Relaxed structures: Ag3PS4

Biaxial strain was applied to Ag3PS4 in the (001) plane. Positive strain is tensile. Indices refer to the conventional cell of the ordered crystal (I-42m). The atoms and the rest of the lattice relaxed, so that the only stress is the imposed one.

Ag3PS4 (I-42m), relaxed in HSE06 (VASP):
{"group": "I-42m", "cell": {"a": 5.691, "c": 10.866}, "sites": [["Ag", "2a", 0, 0, 0], ["Ag", "4d", 0, 0.5, 0.25], ["P", "2b", 0, 0, 0.5], ["S", "8i", 0.2081, 0.2081, 0.6088]]}

Ag3PS4 (I-42m), relaxed in SCAN+rVV10 (VASP):
{"group": "I-42m", "cell": {"a": 5.626, "c": 10.677}, "sites": [["Ag", "2a", 0, 0, 0], ["Ag", "4d", 0, 0.5, 0.25], ["P", "2b", 0, 0, 0.5], ["S", "8i", 0.2113, 0.2113, 0.6102]]}

Ag3PS4 (I-42m), relaxed in PBEsol+D3 (SIESTA):
{"group": "I-42m", "cell": {"a": 5.55, "c": 10.657}, "sites": [["Ag", "2a", 0, 0, 0], ["Ag", "4d", 0, 0.5, 0.25], ["P", "2b", 0, 0, 0.5], ["S", "8i", 0.217, 0.217, 0.6121]]}

Ag3PS4 (I-42m), -1% biaxial strain in the (001) plane, relaxed in HSE06 (VASP):
{"group": "I-42m", "cell": {"a": 5.634, "c": 11.017}, "sites": [["Ag", "2a", 0, 0, 0], ["Ag", "4d", 0, 0.5, 0.25], ["P", "2b", 0, 0, 0.5], ["S", "8i", 0.209, 0.209, 0.6083]]}

Ag3PS4 (I-42m), -1% biaxial strain in the (001) plane, relaxed in PBEsol (VASP):
{"group": "I-42m", "cell": {"a": 5.511, "c": 10.902}, "sites": [["Ag", "2a", 0, 0, 0], ["Ag", "4d", 0, 0.5, 0.25], ["P", "2b", 0, 0, 0.5], ["S", "8i", 0.2156, 0.2156, 0.6108]]}

Ag3PS4 (I-42m), -1% biaxial strain in the (001) plane, relaxed in r2SCAN (VASP):
{"group": "I-42m", "cell": {"a": 5.604, "c": 10.96}, "sites": [["Ag", "2a", 0, 0, 0], ["Ag", "4d", 0, 0.5, 0.25], ["P", "2b", 0, 0, 0.5], ["S", "8i", 0.2111, 0.2111, 0.6092]]}

Ag3PS4 (I-42m), -1% biaxial strain in the (001) plane, relaxed in SCAN+rVV10 (VASP):
{"group": "I-42m", "cell": {"a": 5.569, "c": 10.854}, "sites": [["Ag", "2a", 0, 0, 0], ["Ag", "4d", 0, 0.5, 0.25], ["P", "2b", 0, 0, 0.5], ["S", "8i", 0.212, 0.212, 0.6097]]}

Ag3PS4 (I-42m), -1% biaxial strain in the (001) plane, relaxed in PBEsol+D3 (SIESTA):
{"group": "I-42m", "cell": {"a": 5.495, "c": 10.827}, "sites": [["Ag", "2a", 0, 0, 0], ["Ag", "4d", 0, 0.5, 0.25], ["P", "2b", 0, 0, 0.5], ["S", "8i", 0.2175, 0.2175, 0.6118]]}

Ag3PS4 (I-42m), -2% biaxial strain in the (001) plane, relaxed in HSE06 (VASP):
{"group": "I-42m", "cell": {"a": 5.577, "c": 11.169}, "sites": [["Ag", "2a", 0, 0, 0], ["Ag", "4d", 0, 0.5, 0.25], ["P", "2b", 0, 0, 0.5], ["S", "8i", 0.2098, 0.2098, 0.6079]]}

Ag3PS4 (I-42m), -2% biaxial strain in the (001) plane, relaxed in PBEsol (VASP):
{"group": "I-42m", "cell": {"a": 5.456, "c": 11.064}, "sites": [["Ag", "2a", 0, 0, 0], ["Ag", "4d", 0, 0.5, 0.25], ["P", "2b", 0, 0, 0.5], ["S", "8i", 0.2162, 0.2162, 0.6105]]}

Ag3PS4 (I-42m), -2% biaxial strain in the (001) plane, relaxed in r2SCAN (VASP):
{"group": "I-42m", "cell": {"a": 5.547, "c": 11.121}, "sites": [["Ag", "2a", 0, 0, 0], ["Ag", "4d", 0, 0.5, 0.25], ["P", "2b", 0, 0, 0.5], ["S", "8i", 0.2118, 0.2118, 0.6088]]}

Ag3PS4 (I-42m), -2% biaxial strain in the (001) plane, relaxed in SCAN+rVV10 (VASP):
{"group": "I-42m", "cell": {"a": 5.513, "c": 11.024}, "sites": [["Ag", "2a", 0, 0, 0], ["Ag", "4d", 0, 0.5, 0.25], ["P", "2b", 0, 0, 0.5], ["S", "8i", 0.2127, 0.2127, 0.6093]]}

Ag3PS4 (I-42m), -2% biaxial strain in the (001) plane, relaxed in PBEsol+D3 (SIESTA):
{"group": "I-42m", "cell": {"a": 5.44, "c": 10.998}, "sites": [["Ag", "2a", 0, 0, 0], ["Ag", "4d", 0, 0.5, 0.25], ["P", "2b", 0, 0, 0.5], ["S", "8i", 0.218, 0.218, 0.6116]]}

Ag3PS4 (I-42m), -3% biaxial strain in the (001) plane, relaxed in HSE06 (VASP):
{"group": "I-42m", "cell": {"a": 5.52, "c": 11.319}, "sites": [["Ag", "2a", 0, 0, 0], ["Ag", "4d", 0, 0.5, 0.25], ["P", "2b", 0, 0, 0.5], ["S", "8i", 0.2107, 0.2107, 0.6075]]}

Ag3PS4 (I-42m), -3% biaxial strain in the (001) plane, relaxed in PBEsol (VASP):
{"group": "I-42m", "cell": {"a": 5.4, "c": 11.224}, "sites": [["Ag", "2a", 0, 0, 0], ["Ag", "4d", 0, 0.5, 0.25], ["P", "2b", 0, 0, 0.5], ["S", "8i", 0.2168, 0.2168, 0.6103]]}

Ag3PS4 (I-42m), -3% biaxial strain in the (001) plane, relaxed in r2SCAN (VASP):
{"group": "I-42m", "cell": {"a": 5.491, "c": 11.28}, "sites": [["Ag", "2a", 0, 0, 0], ["Ag", "4d", 0, 0.5, 0.25], ["P", "2b", 0, 0, 0.5], ["S", "8i", 0.2126, 0.2126, 0.6085]]}

Ag3PS4 (I-42m), -3% biaxial strain in the (001) plane, relaxed in SCAN+rVV10 (VASP):
{"group": "I-42m", "cell": {"a": 5.457, "c": 11.172}, "sites": [["Ag", "2a", 0, 0, 0], ["Ag", "4d", 0, 0.5, 0.25], ["P", "2b", 0, 0, 0.5], ["S", "8i", 0.2135, 0.2135, 0.609]]}

Ag3PS4 (I-42m), -3% biaxial strain in the (001) plane, relaxed in PBEsol+D3 (SIESTA):
{"group": "I-42m", "cell": {"a": 5.384, "c": 11.163}, "sites": [["Ag", "2a", 0, 0, 0], ["Ag", "4d", 0, 0.5, 0.25], ["P", "2b", 0, 0, 0.5], ["S", "8i", 0.2186, 0.2186, 0.6113]]}

Ag3PS4 (I-42m), -3% biaxial strain in the (001) plane, other dimensions held, relaxed in HSE06 (VASP):
{"group": "I-42m", "cell": {"a": 5.52, "c": 10.866}, "sites": [["Ag", "2a", 0, 0, 0], ["Ag", "4d", 0, 0.5, 0.25], ["P", "2b", 0, 0, 0.5], ["S", "8i", 0.2115, 0.2115, 0.6091]]}

Ag3PS4 (I-42m), -3% biaxial strain in the (001) plane, other dimensions held, relaxed in PBEsol (VASP):
{"group": "I-42m", "cell": {"a": 5.4, "c": 10.74}, "sites": [["Ag", "2a", 0, 0, 0], ["Ag", "4d", 0, 0.5, 0.25], ["P", "2b", 0, 0, 0.5], ["S", "8i", 0.2175, 0.2175, 0.6114]]}

Ag3PS4 (I-42m), -3% biaxial strain in the (001) plane, other dimensions held, relaxed in r2SCAN (VASP):
{"group": "I-42m", "cell": {"a": 5.491, "c": 10.8}, "sites": [["Ag", "2a", 0, 0, 0], ["Ag", "4d", 0, 0.5, 0.25], ["P", "2b", 0, 0, 0.5], ["S", "8i", 0.2134, 0.2134, 0.6099]]}

Ag3PS4 (I-42m), -3% biaxial strain in the (001) plane, other dimensions held, relaxed in SCAN+rVV10 (VASP):
{"group": "I-42m", "cell": {"a": 5.457, "c": 10.678}, "sites": [["Ag", "2a", 0, 0, 0], ["Ag", "4d", 0, 0.5, 0.25], ["P", "2b", 0, 0, 0.5], ["S", "8i", 0.2144, 0.2144, 0.6104]]}

Ag3PS4 (I-42m), -3% biaxial strain in the (001) plane, other dimensions held, relaxed in PBEsol+D3 (SIESTA):
{"group": "I-42m", "cell": {"a": 5.384, "c": 10.651}, "sites": [["Ag", "2a", 0, 0, 0], ["Ag", "4d", 0, 0.5, 0.25], ["P", "2b", 0, 0, 0.5], ["S", "8i", 0.2193, 0.2193, 0.6124]]}
